Relaxed structures: Ba2ZrTiO6

One point defect at a time was put into Ba2ZrTiO6: Zr-on-Ba antisite; Cu interstitial. The perfect cell has 30 atoms. Its lattice was held, and the atoms relaxed.

Ba2ZrTiO6 (Fm-3m), relaxed in r2SCAN+D3(BJ)-ATM:
{"group": "Fm-3m", "cell": {"a": 8.173}, "sites": [["Ba", "8c", 0.25, 0.25, 0.25], ["O", "24e", 0, 0, 0.2427], ["Ti", "4a", 0, 0, 0], ["Zr", "4b", 0, 0, 0.5]]}

Ba2ZrTiO6 (Fm-3m), relaxed in r2SCAN50:
{"group": "Fm-3m", "cell": {"a": 8.098}, "sites": [["Ba", "8c", 0.25, 0.25, 0.25], ["O", "24e", 0, 0, 0.2578], ["Ti", "4b", 0, 0, 0.5], ["Zr", "4a", 0, 0, 0]]}

A neutral Zr-on-Ba antisite in Ba2ZrTiO6 (Fm-3m), 30-atom cell, spin-polarized, relaxed in r2SCAN:
30
Lattice="-2.8958 2.8958 4.0952 2.8958 -2.8958 4.0952 5.7915 11.583 0" pbc="T T T"
Zr -0.021 0.073 0.345
O 0.941 1.944 0.984
O 3.208 2.775 2.236
Zr -0.284 3.136 2.235
Ba 2.879 5.788 2.346
O 2.969 8.755 2.314
Ba 5.74 8.63 2.39
O 5.864 11.298 2.361
O -0.989 1.858 3.918
O 1.057 3.849 3.855
Ti 0.061 -0.018 4.299
Zr 2.887 2.84 4.271
O 1.509 7.101 4.277
O 7.359 7.149 4.296
Ti -0.096 5.81 4.41
Ti 5.794 5.798 4.419
O 4.483 7.3 4.426
Zr 2.881 8.671 4.42
O 1.322 10.108 4.424
O 1.777 1.046 4.462
O 4.508 1.566 4.454
O 4.197 4.457 4.511
O 7.067 9.984 4.46
O 4.306 10.37 4.53
Ba -0.053 2.925 6.328
O 0.377 0.284 6.441
O 2.602 2.544 6.485
Ba 2.961 5.842 6.487
O 2.835 8.63 6.52
Ba 5.81 8.695 6.463

A neutral Zr-on-Ba antisite in Ba2ZrTiO6 (Fm-3m), 30-atom cell, spin-polarized, relaxed in PBEsol:
30
Lattice="-2.8788 2.8788 4.0711 2.8788 -2.8788 4.0711 5.7574 11.5149 0" pbc="T T T"
Zr -0.004 0.06 0.341
O 0.95 1.938 0.979
O 3.166 2.784 2.216
Zr -0.29 3.124 2.223
Ba 2.867 5.77 2.327
O 2.947 8.704 2.304
Ba 5.691 8.57 2.384
O 5.843 11.238 2.368
O -0.988 1.836 3.912
O 1.031 3.872 3.9
O 1.47 7.009 4.234
Ti 0.07 -0.035 4.273
Zr 2.853 2.84 4.252
O 7.333 7.117 4.274
O 1.785 1.027 4.426
O 4.518 1.534 4.358
Ti -0.076 5.809 4.393
Ti 5.752 5.763 4.397
O 4.439 7.256 4.401
Zr 2.871 8.638 4.396
O 7.018 9.936 4.436
O 1.31 10.031 4.398
O 4.161 4.414 4.488
O 4.276 10.312 4.503
Ba -0.034 2.91 6.308
O 0.364 0.276 6.383
O 2.608 2.493 6.417
Ba 2.948 5.836 6.44
Ba 5.766 8.634 6.428
O 2.81 8.577 6.479

A neutral Zr-on-Ba antisite in Ba2ZrTiO6 (Fm-3m), 30-atom cell, spin-polarized, relaxed in r2SCAN+D3(BJ)-ATM:
30
Lattice="-2.8897 2.8897 4.0866 2.8897 -2.8897 4.0866 5.7794 11.5588 0" pbc="T T T"
Zr -0.018 0.071 0.342
O 0.943 1.938 0.978
O 3.201 2.771 2.232
Zr -0.283 3.128 2.224
Ba 2.873 5.774 2.34
O 2.964 8.737 2.31
Ba 5.73 8.612 2.386
O 5.852 11.275 2.357
O 1.051 3.847 3.848
O -0.987 1.853 3.909
Ti 0.058 -0.016 4.291
Zr 2.88 2.838 4.264
O 1.506 7.082 4.268
O 7.345 7.134 4.287
O 4.496 1.56 4.446
Ti -0.094 5.794 4.4
Ti 5.782 5.785 4.411
O 4.476 7.285 4.418
Zr 2.876 8.652 4.412
O 1.319 10.085 4.416
O 1.771 1.046 4.45
O 4.189 4.448 4.502
O 7.054 9.968 4.454
O 4.296 10.348 4.521
Ba -0.053 2.921 6.317
O 0.371 0.283 6.424
Ba 5.798 8.676 6.449
O 2.597 2.542 6.467
Ba 2.954 5.827 6.474
O 2.829 8.61 6.507

A neutral Zr-on-Ba antisite in Ba2ZrTiO6 (Fm-3m), 30-atom cell, spin-polarized, relaxed in r2SCAN50:
30
Lattice="-2.863 2.863 4.0488 2.863 -2.863 4.0488 5.7259 11.452 0" pbc="T T T"
Zr -0.017 0.087 0.345
O 0.938 1.897 0.969
O 3.168 2.762 2.245
Zr -0.279 3.124 2.194
Ba 2.847 5.71 2.318
O 2.939 8.648 2.259
O 5.789 11.121 2.286
Ba 5.7 8.538 2.359
O -0.973 1.876 3.842
O 1.034 3.835 3.824
Zr 2.856 2.822 4.236
O 1.52 7.044 4.229
O 7.231 7.025 4.231
Ti 0.051 0.019 4.263
O 1.77 1.055 4.416
Ti -0.099 5.716 4.363
Ti 5.753 5.739 4.363
O 4.442 7.195 4.37
Zr 2.866 8.573 4.367
O 6.997 9.845 4.424
O 1.297 9.993 4.368
O 4.427 1.563 4.461
O 4.178 4.423 4.462
O 4.22 10.191 4.458
Ba -0.071 2.902 6.274
O 0.379 0.307 6.374
O 2.555 2.534 6.408
Ba 2.914 5.75 6.422
Ba 5.763 8.596 6.379
O 2.806 8.518 6.458

A neutral Cu interstitial in Ba2ZrTiO6 (Fm-3m), 30-atom cell, relaxed in r2SCAN:
31
Lattice="-2.8958 2.8958 4.0952 2.8958 -2.8958 4.0952 5.7915 11.583 0" pbc="T T T"
Zr 5.725 11.606 0.336
O 3.177 8.313 2.246
O 2.771 2.855 2.314
Ba -0.053 2.923 2.371
Ba 2.8 5.705 2.356
Ba 5.784 8.689 2.356
O 5.725 11.606 2.422
O 1.405 10.084 4.044
Ti 5.809 5.681 4.292
O 1.328 1.394 4.412
O 4.27 1.37 4.429
Zr 2.779 2.869 4.432
O 1.302 4.347 4.403
O 4.333 4.326 4.387
O -1.487 4.37 4.412
Ti -0.115 5.759 4.404
O 1.345 7.163 4.401
O 7.163 7.157 4.387
Zr 2.897 8.593 4.422
O 4.326 10.145 4.401
O 7.143 10.187 4.403
Ti 5.731 11.604 4.404
O 4.328 13.011 4.429
O 4.371 7.118 4.469
Cu 4.74 6.75 6.29
O 5.739 11.614 6.409
Ba -0.12 2.855 6.466
O 2.779 2.869 6.517
Ba 2.472 5.555 6.485
O 2.742 8.748 6.46
Ba 5.935 9.018 6.485

A neutral Cu interstitial in Ba2ZrTiO6 (Fm-3m), 30-atom cell, relaxed in PBEsol:
31
Lattice="-2.8787 2.8787 4.0711 2.8787 -2.8787 4.0711 5.7574 11.5149 0" pbc="T T T"
Zr 5.688 11.54 0.34
O 3.183 8.239 2.223
O 2.752 2.84 2.304
Ba 2.78 5.665 2.347
Ba 5.757 8.642 2.347
Ba -0.055 2.909 2.363
O 5.687 11.541 2.413
O 1.4 10.022 3.983
Ti 5.778 5.644 4.255
O 1.319 1.387 4.389
O 4.242 1.364 4.41
Zr 2.761 2.856 4.411
O -1.48 4.346 4.389
O 1.293 4.326 4.381
O 4.311 4.3 4.359
Ti -0.115 5.729 4.383
O 1.335 7.123 4.376
O 4.35 7.072 4.431
O 7.122 7.111 4.359
Zr 2.881 8.541 4.39
O 4.3 10.087 4.376
O 7.096 10.129 4.381
Ti 5.693 11.537 4.383
O 4.301 12.937 4.41
Cu 4.737 6.685 6.231
Ba -0.123 2.841 6.434
O 2.711 8.711 6.413
O 5.704 11.549 6.376
O 2.76 2.856 6.484
Ba 2.449 5.524 6.456
Ba 5.898 8.973 6.456

A neutral Cu interstitial in Ba2ZrTiO6 (Fm-3m), 30-atom cell, relaxed in r2SCAN+D3(BJ)-ATM:
31
Lattice="-2.8897 2.8897 4.0867 2.8897 -2.8897 4.0867 5.7794 11.5588 0" pbc="T T T"
Zr 5.713 11.581 0.335
O 3.17 8.296 2.242
O 2.765 2.849 2.309
Ba -0.053 2.916 2.366
Ba 2.796 5.693 2.35
Ba 5.772 8.67 2.35
O 5.714 11.582 2.417
O 1.402 10.064 4.042
Ti 5.797 5.669 4.284
O 1.325 1.391 4.402
O 4.261 1.367 4.42
Zr 2.774 2.863 4.422
O 1.299 4.338 4.394
O 4.323 4.318 4.379
O -1.484 4.361 4.402
Ti -0.114 5.747 4.395
O 1.341 7.148 4.39
O 7.147 7.142 4.379
Zr 2.891 8.574 4.412
O 4.318 10.124 4.39
O 7.128 10.166 4.394
Ti 5.719 11.579 4.395
O 4.319 12.984 4.42
O 4.362 7.103 4.458
Cu 4.727 6.739 6.279
O 2.735 8.73 6.447
O 5.726 11.59 6.395
Ba -0.119 2.85 6.452
O 2.774 2.862 6.504
Ba 2.468 5.543 6.471
Ba 5.923 8.997 6.471

A neutral Cu interstitial in Ba2ZrTiO6 (Fm-3m), 30-atom cell, relaxed in HSE06 (doubtful: a missing or small moment may come from starting with too little spin, or none):
31
Lattice="-2.8853 2.8853 4.0804 2.8853 -2.8853 4.0804 5.7705 11.541 0" pbc="T T T"
Zr 5.71 11.561 0.329
O 3.133 8.315 2.247
O 2.768 2.844 2.303
Ba 2.79 5.687 2.342
Ba 5.761 8.658 2.342
Ba -0.041 2.914 2.358
O 5.708 11.555 2.408
O 1.39 10.058 4.095
Ti 5.785 5.663 4.279
O 1.327 1.386 4.392
O 4.262 1.366 4.41
Zr 2.772 2.852 4.409
O 1.305 4.33 4.381
O 4.33 4.323 4.368
O -1.479 4.351 4.392
Ti -0.109 5.734 4.386
O 1.347 7.142 4.386
O 4.353 7.095 4.437
O 7.125 7.118 4.368
Zr 2.888 8.56 4.4
O 4.306 10.101 4.386
O 7.118 10.143 4.381
Ti 5.714 11.557 4.386
O 4.312 12.957 4.41
Cu 4.665 6.783 6.294
Ba -0.122 2.833 6.438
O 2.742 8.706 6.449
O 5.719 11.565 6.383
O 2.778 2.855 6.489
Ba 2.453 5.503 6.455
Ba 5.945 8.995 6.455
